Crystal record: CuFeCl3Br (P1)

The starting structure is a calculated one from the Open Quantum Materials Database.

Method
Our DFT code relaxed the cell in PBEsol, with our DFT code's soft PAW datasets, plane waves to 420 eV, Gaussian smearing of 0.1 eV. A copy was also relaxed with the hybrid HSE06 (our DFT code) and the machine-learned potential PET-OMat-S.

Computing times, on virtual CPUs of a shared AMD EPYC server
Method | k-points | One run
PBEsol (our DFT code) | 6×6×4 | 2.7 min on 2 CPUs
r2SCAN (our DFT code) | 6×6×4 | 2.6 min on 2 CPUs
r2SCANh (VASP) | 3×3×2 | not given
HSE06 (our DFT code) | 6×6×4 | 2.1 min on 16 CPUs
HSE06 (VASP) | 4×4×2 | not given
PET-OMat-S | n/a | under 1 s on 1 CPU
One run is the wall time to compute the 12-atom cell from scratch, at fixed geometry with those k-points, plus any analysis of its bands, orbitals and charges, which differs between methods. Semilocal runs correct the energies, forces and stresses of r2SCANh (VASP) for a coarse k-mesh, and a single run's time leaves them out.

The formation energy's elemental references include the Br2 molecule. Bulk CuFeCl3Br was computed with one antiparallel order, which can lower its symmetry. At its relaxed geometry under PBEsol, the parallel order ends about 25 meV per magnetic atom higher, and no other order was tried.

Structure
The crystal is triclinic, P1 (No. 1), with a = 5.479 Å, b = 5.549 Å, c = 6.360 Å, α = 114.7°, β = 115.3°, γ = 90.1°. Its sites are Cl (0.380, 0.339, 0.243), (0.649, 0.123, 0.744), (0.863, 0.894, 0.243); Fe (0.745, 0.235, 0.489); Cu (0.999, 0.000, 0.999); Br (0.119, 0.610, 0.743).

Properties
Property | PBEsol | HSE06 | PET-OMat-S
Band gap (eV) | 0.61 | 2.21 | n/a
Formation energy (eV/atom) | −0.686 | −0.948 | −0.827
Volume per atom (Å³) | 25.82 | 29.76 | 29.08
Bulk modulus (GPa) | n/a | n/a | 6
Harmonic-mean hole mass (m_e) | 1.94 | n/a | n/a

In PBEsol the gap is direct; the valence edge is mainly Cu d and Cl p; the conduction edge is mainly Fe d. PBEsol+DMFT in the program w2dynamics has no result, as it moved more charge than its fixed density allows.

Stability
At 0 K, PET-OMat-S finds no imaginary vibration in a supercell of 48 atoms.